Relaxed structures: InScGe2O7

In InScGe2O7, every Sc atom was replaced by Al, La or Lu. Each began in the structure of InScGe2O7, and the atoms and the lattice relaxed within its symmetry.

InScGe2O7 (C2/m), relaxed in PBEsol (VASP):
{"group": "C2/m", "cell": {"a": 10.626, "b": 8.757, "c": 6.621, "beta": 115.1}, "sites": [["Ge", "4i", 0.1985, 0.5, 0.9591], ["Ge", "4i", 0.2079, 0, 0.4785], ["In", "4g", 0, 0.1939, 0], ["O", "4i", 0.1333, 0, 0.0303], ["O", "4i", 0.1376, 0.5, 0.5633], ["O", "4i", 0.2115, 0.5, 0.2316], ["O", "8j", 0.1035, 0.33, 0.8546], ["O", "8j", 0.1057, 0.1652, 0.3779], ["Sc", "4h", 0, 0.3095, 0.5]]}

InScGe2O7 (C2/m), relaxed in BEEF-vdW (VASP):
{"group": "C2/m", "cell": {"a": 10.719, "b": 8.873, "c": 6.762, "beta": 114.97}, "sites": [["Ge", "4i", 0.1989, 0.5, 0.9635], ["Ge", "4i", 0.2072, 0, 0.4814], ["In", "4g", 0, 0.1938, 0], ["O", "4i", 0.1339, 0, 0.0293], ["O", "4i", 0.1372, 0.5, 0.5562], ["O", "4i", 0.2138, 0.5, 0.2323], ["O", "8j", 0.1032, 0.332, 0.8544], ["O", "8j", 0.1053, 0.1642, 0.3794], ["Sc", "4h", 0, 0.3109, 0.5]]}

InLuGe2O7 (C2/m), relaxed in BEEF-vdW (VASP):
{"group": "C2/m", "cell": {"a": 10.878, "b": 9.053, "c": 6.876, "beta": 115.95}, "sites": [["Ge", "4i", 0.1995, 0, 0.4549], ["Ge", "4i", 0.2087, 0.5, 0.9919], ["In", "4g", 0, 0.1917, 0], ["Lu", "4h", 0, 0.3068, 0.5], ["O", "4i", 0.134, 0.5, 0.5294], ["O", "4i", 0.1404, 0, 0.0503], ["O", "4i", 0.2152, 0, 0.7239], ["O", "8j", 0.1051, 0.166, 0.3558], ["O", "8j", 0.1073, 0.3402, 0.8764]]}

InLuGe2O7 (C2/m), held on the lattice of InScGe2O7, relaxed in PBEsol (VASP):
{"group": "C2/m", "cell": {"a": 10.627, "b": 8.756, "c": 6.621, "beta": 115.1}, "sites": [["Ge", "4i", 0.2012, 0.5, 0.9717], ["Ge", "4i", 0.2091, 0, 0.4688], ["In", "4g", 0, 0.1923, 0], ["Lu", "4h", 0, 0.3047, 0.5], ["O", "4i", 0.1294, 0, 0.0094], ["O", "4i", 0.1415, 0.5, 0.5799], ["O", "4i", 0.2122, 0.5, 0.2433], ["O", "8j", 0.1075, 0.3302, 0.8684], ["O", "8j", 0.1105, 0.1648, 0.3658]]}
